Relaxed structures: MgPd2Zn

One point defect at a time was put into MgPd2Zn: Mg vacancy; Pd-on-Mg antisite; Pd-on-Zn antisite. The perfect cell has 32 atoms. Its lattice was held, and the atoms relaxed.

A neutral Mg vacancy in MgPd2Zn (P4/mmm), 32-atom cell, relaxed in r2SCAN (VASP):
{"group": "I4/mmm", "cell": {"a": 8.393, "c": 13.457}, "sites": [["Mg", "2b", 0, 0, 0.5], ["Mg", "4c", 0, 0.5, 0], ["Mg", "8h", 0.2379, 0.2379, 0], ["Pd", "16n", 0, 0.2489, 0.1349], ["Pd", "16n", 0, 0.2507, 0.3709], ["Zn", "4d", 0, 0.5, 0.25], ["Zn", "4e", 0, 0, 0.2522], ["Zn", "8f", 0.25, 0.25, 0.25]]}

A neutral Mg vacancy in MgPd2Zn (P4/mmm), 32-atom cell, relaxed in PBEsol (VASP):
{"group": "I4/mmm", "cell": {"a": 8.317, "c": 13.514}, "sites": [["Mg", "2b", 0, 0, 0.5], ["Mg", "4c", 0, 0.5, 0], ["Mg", "8h", 0.2365, 0.2365, 0], ["Pd", "16n", 0, 0.2488, 0.1359], ["Pd", "16n", 0, 0.2508, 0.3703], ["Zn", "4d", 0, 0.5, 0.25], ["Zn", "4e", 0, 0, 0.2526], ["Zn", "8f", 0.25, 0.25, 0.25]]}

A neutral Pd-on-Mg antisite in MgPd2Zn (P4/mmm), 32-atom cell, relaxed in r2SCAN (VASP):
{"group": "I4/mmm", "cell": {"a": 8.393, "c": 13.457}, "sites": [["Mg", "2b", 0, 0, 0.5], ["Mg", "4c", 0, 0.5, 0], ["Mg", "8h", 0.2381, 0.2381, 0], ["Pd", "2a", 0, 0, 0], ["Pd", "16n", 0, 0.2504, 0.137], ["Pd", "16n", 0, 0.2505, 0.3716], ["Zn", "4d", 0, 0.5, 0.25], ["Zn", "4e", 0, 0, 0.2531], ["Zn", "8f", 0.25, 0.25, 0.25]]}

A neutral Pd-on-Mg antisite in MgPd2Zn (P4/mmm), 32-atom cell, relaxed in PBEsol (VASP):
{"group": "I4/mmm", "cell": {"a": 8.317, "c": 13.514}, "sites": [["Mg", "2b", 0, 0, 0.5], ["Mg", "4c", 0, 0.5, 0], ["Mg", "8h", 0.2381, 0.2381, 0], ["Pd", "2a", 0, 0, 0], ["Pd", "16n", 0, 0.2495, 0.1371], ["Pd", "16n", 0, 0.2508, 0.3706], ["Zn", "4d", 0, 0.5, 0.25], ["Zn", "4e", 0, 0, 0.2534], ["Zn", "8f", 0.25, 0.25, 0.25]]}

A neutral Pd-on-Zn antisite in MgPd2Zn (P4/mmm), 32-atom cell, relaxed in r2SCAN (VASP):
{"group": "I4/mmm", "cell": {"a": 8.393, "c": 13.457}, "sites": [["Mg", "4d", 0, 0.5, 0.25], ["Mg", "4e", 0, 0, 0.2486], ["Mg", "8f", 0.25, 0.25, 0.25], ["Pd", "2a", 0, 0, 0], ["Pd", "16n", 0, 0.2487, 0.3829], ["Pd", "16n", 0, 0.2558, 0.1228], ["Zn", "2b", 0, 0, 0.5], ["Zn", "4c", 0, 0.5, 0], ["Zn", "8h", 0.2431, 0.2431, 0]]}

A neutral Pd-on-Zn antisite in MgPd2Zn (P4/mmm), 32-atom cell, relaxed in PBEsol (VASP):
{"group": "I4/mmm", "cell": {"a": 8.317, "c": 13.514}, "sites": [["Mg", "4d", 0, 0.5, 0.25], ["Mg", "4e", 0, 0, 0.249], ["Mg", "8f", 0.25, 0.25, 0.25], ["Pd", "2a", 0, 0, 0], ["Pd", "16n", 0, 0.2489, 0.3837], ["Pd", "16n", 0, 0.2552, 0.1219], ["Zn", "2b", 0, 0, 0.5], ["Zn", "4c", 0, 0.5, 0], ["Zn", "8h", 0.2431, 0.2431, 0]]}
